Relaxed structures: MnBi

Biaxial strain was applied to MnBi in the (11-20) plane. Positive strain is tensile. The atoms and the rest of the lattice relaxed, so that the only stress is the imposed one.

MnBi (P63/mmc), spin-polarized, relaxed in AM05 (VASP):
{"group": "P6_3/mmc", "cell": {"a": 4.223, "c": 5.628}, "sites": [["Bi", "2d", "1/3", "2/3", 0.75], ["Mn", "2a", 0, 0, 0]]}

MnBi (P63/mmc), spin-polarized, relaxed in PBE (SIESTA):
{"group": "P6_3/mmc", "cell": {"a": 4.33, "c": 5.869}, "sites": [["Bi", "2d", "1/3", "2/3", 0.75], ["Mn", "2a", 0, 0, 0]]}

MnBi (P63/mmc), -0.75% biaxial strain in the (11-20) plane, spin-polarized, relaxed in LDA (GPAW):
{"group": "Cmcm", "cell": {"a": 4.16, "b": 7.106, "c": 5.461}, "sites": [["Bi", "4c", 0, 0.3349, 0.25], ["Mn", "4a", 0, 0, 0]]}

MnBi (P63/mmc), -0.75% biaxial strain in the (11-20) plane, spin-polarized, relaxed in AM05 (VASP):
{"group": "Cmcm", "cell": {"a": 4.254, "b": 7.26, "c": 5.585}, "sites": [["Bi", "4c", 0, 0.335, 0.25], ["Mn", "4a", 0, 0, 0]]}

MnBi (P63/mmc), -0.75% biaxial strain in the (11-20) plane, spin-polarized, relaxed in PBE (SIESTA):
{"group": "Cmcm", "cell": {"a": 4.365, "b": 7.444, "c": 5.824}, "sites": [["Bi", "4c", 0, 0.3351, 0.25], ["Mn", "4a", 0, 0, 0]]}

MnBi (P63/mmc), -1.5% biaxial strain in the (11-20) plane, spin-polarized, relaxed in LDA (GPAW):
{"group": "Cmcm", "cell": {"a": 4.185, "b": 7.052, "c": 5.42}, "sites": [["Bi", "4c", 0, 0.3365, 0.25], ["Mn", "4a", 0, 0, 0]]}

MnBi (P63/mmc), -1.5% biaxial strain in the (11-20) plane, spin-polarized, relaxed in AM05 (VASP):
{"group": "Cmcm", "cell": {"a": 4.285, "b": 7.205, "c": 5.543}, "sites": [["Bi", "4c", 0, 0.3366, 0.25], ["Mn", "4a", 0, 0, 0]]}

MnBi (P63/mmc), -1.5% biaxial strain in the (11-20) plane, spin-polarized, relaxed in PBE (SIESTA):
{"group": "Cmcm", "cell": {"a": 4.4, "b": 7.388, "c": 5.78}, "sites": [["Bi", "4c", 0, 0.3368, 0.25], ["Mn", "4a", 0, 0, 0]]}

MnBi (P63/mmc), -2.25% biaxial strain in the (11-20) plane, spin-polarized, relaxed in LDA (GPAW):
{"group": "Cmcm", "cell": {"a": 4.211, "b": 6.998, "c": 5.379}, "sites": [["Bi", "4c", 0, 0.3384, 0.25], ["Mn", "4a", 0, 0, 0]]}

MnBi (P63/mmc), -2.25% biaxial strain in the (11-20) plane, spin-polarized, relaxed in AM05 (VASP):
{"group": "Cmcm", "cell": {"a": 4.316, "b": 7.15, "c": 5.501}, "sites": [["Bi", "4c", 0, 0.3382, 0.25], ["Mn", "4a", 0, 0, 0]]}

MnBi (P63/mmc), -2.25% biaxial strain in the (11-20) plane, spin-polarized, relaxed in PBE (SIESTA):
{"group": "Cmcm", "cell": {"a": 4.435, "b": 7.332, "c": 5.736}, "sites": [["Bi", "4c", 0, 0.3386, 0.25], ["Mn", "4a", 0, 0, 0]]}

MnBi (P63/mmc), -2.25% biaxial strain in the (11-20) plane, other dimensions held, spin-polarized, relaxed in LDA (GPAW):
{"group": "Cmcm", "cell": {"a": 4.134, "b": 6.998, "c": 5.379}, "sites": [["Bi", "4c", 0, 0.3363, 0.25], ["Mn", "4a", 0, 0, 0]]}

MnBi (P63/mmc), -2.25% biaxial strain in the (11-20) plane, other dimensions held, spin-polarized, relaxed in AM05 (VASP):
{"group": "Cmcm", "cell": {"a": 4.223, "b": 7.15, "c": 5.501}, "sites": [["Bi", "4c", 0, 0.336, 0.25], ["Mn", "4a", 0, 0, 0]]}

MnBi (P63/mmc), -2.25% biaxial strain in the (11-20) plane, other dimensions held, spin-polarized, relaxed in PBE (SIESTA) (doubtful):
{"group": "Cmcm", "cell": {"a": 4.33, "b": 7.332, "c": 5.736}, "sites": [["Bi", "4c", 0, 0.3361, 0.25], ["Mn", "4a", 0, 0, 0]]}
